Tetragonal Hf2Zr8CuAu from first principles

Hf2Zr8CuAu was modelled from HfZr4Ag (P4/mmm) by replacing Ag by Cu, then replacing 50% of the Cu by Au in an ordered pattern.

The DFT code relaxed the cell in r2SCAN, with the DFT code's soft PAW datasets, plane waves to 500 eV, Gaussian smearing of 0.1 eV. A copy was also relaxed with the hybrid HSE06, PBEsol and the machine-learned potential SevenNet-0.

Computing times, on virtual CPUs of a shared AMD EPYC server
Method | k-points | One run
r2SCAN | 7×7×7 | 2 min on 1 CPU
PBEsol | 7×7×7 | 78 s on 1 CPU
r2SCAN+SOC | 7×7×7 | 1.9 min on 4 CPUs
HSE06 | 7×7×7 | 80 s on 16 CPUs
SevenNet-0 | n/a | under 1 s on 1 CPU
One run is the wall time to compute the 12-atom cell from scratch, at fixed geometry with those k-points, plus any analysis of its bands, orbitals and charges, which differs between methods.

HSE06 tends to make a metal's bands too wide and its moments too large, so a GGA is often nearer to measurement. The density of states is a broadened average over interpolated bands, and can be 20% or more from the value at the Fermi level itself.

Property | Method and value
Formation energy (eV/atom) | r2SCAN gives −0.104, HSE06 gives −0.080, PBEsol gives −0.113, SevenNet-0 gives −0.104
Volume per atom (Å³) | r2SCAN gives 21.66, HSE06 gives 21.80, PBEsol gives 20.77, SevenNet-0 gives 21.70
Bulk modulus (GPa) | PBEsol gives 110, SevenNet-0 gives 101
Density of states within 0.4 eV of E_F (states/eV per atom) | r2SCAN gives 1.07, HSE06 gives 0.88, PBEsol gives 1.08

It has no band gap in r2SCAN, and the states at the Fermi level are mainly Zr d. It has none in HSE06 either.

At 0 K, r2SCAN finds no imaginary vibration at the zone centre. Its r2SCAN energy of mixing from HfZr4Cu and HfZr4Au in the P4/mmm structure is +5 meV/atom.

The crystal is tetragonal (I4/mmm). Its primitive cell in fractional coordinates:
a, b, c = 4.538, 4.538, 13.018 Å; α, β, γ = 100.04°, 100.04°, 90°
Zr 0.177 0.177 0.3541
Zr 0.677 0.677 0.3541
Zr 0.323 0.323 0.6459
Zr 0.823 0.823 0.6459
Zr 0.0881 0.5881 0.1761
Zr 0.5887 0.0887 0.1773
Zr 0.4119 0.9119 0.8239
Zr 0.9113 0.4113 0.8227
Au 0.25 0.75 0.5
Cu 0.75 0.25 0.5
Hf 0 0 0
Hf 0.5 0.5 0